Crystal record: TaNb3N4 (P21/m)

The starting structure is that of NbN (Fm-3m), with 1/4 of the Nb replaced by Ta in one ordered arrangement.

Method
We optimised the atoms and lattice with plane-wave r2SCAN in VASP, keeping the symmetry. For comparison we relaxed it with PBEsol (VASP) and the machine-learned potential SevenNet-l3i5.

Computing times, on virtual CPUs of a shared Intel Xeon server
Method | k-points | One run
r2SCAN (VASP) | 6×7×5 | 3.4 min on 6 CPUs
PBEsol (VASP) | 6×7×5 | 5.6 min on 2 CPUs
rSCAN (VASP) | 6×7×5 | 5.5 min on 6 CPUs
SevenNet-l3i5 | n/a | 1.3 s on 1 CPU
One run is the wall time to compute the 16-atom cell from scratch, at fixed geometry with those k-points, plus any analysis of its bands, orbitals and charges, which differs between methods.

A machine-learned potential finds that this structure, once disturbed, distorts and gains at least 31 meV per atom. The density of states is a broadened average over interpolated bands, and can be 20% or more from the value at the Fermi level itself.

Structure
data_TaNb3N4
_symmetry_space_group_name_H-M 'P21/m'
_symmetry_Int_Tables_number 11
_cell_length_a 6.24
_cell_length_b 4.354
_cell_length_c 7.086
_cell_angle_alpha 90
_cell_angle_beta 115.87
_cell_angle_gamma 90
loop_
_atom_site_label
_atom_site_fract_x
_atom_site_fract_y
_atom_site_fract_z
N1 0.7096 0.25 0.1524
N2 0.0621 0.75 0.3774
N3 0.1632 0.25 0.1053
N4 0.403 0.25 0.6282
Nb1 0.2235 0.75 0.1349
Nb2 0.5442 0.25 0.3805
Nb3 0.3374 0.25 0.9028
Ta1 0.0831 0.25 0.361

Properties
Method | Formation energy (eV/atom) | Volume per atom (Å³) | Bulk modulus (GPa) | Density of states within 0.4 eV of E_F (states/eV per atom)
r2SCAN | −1.168 | 10.82 | n/a | 0.31
PBEsol | −1.201 | 10.56 | n/a | 0.39
SevenNet-l3i5 | −0.943 | 11.12 | 280 | n/a

It has no band gap in r2SCAN.

Stability
At 0 K, SevenNet-l3i5 finds no imaginary vibration in a supercell of 64 atoms.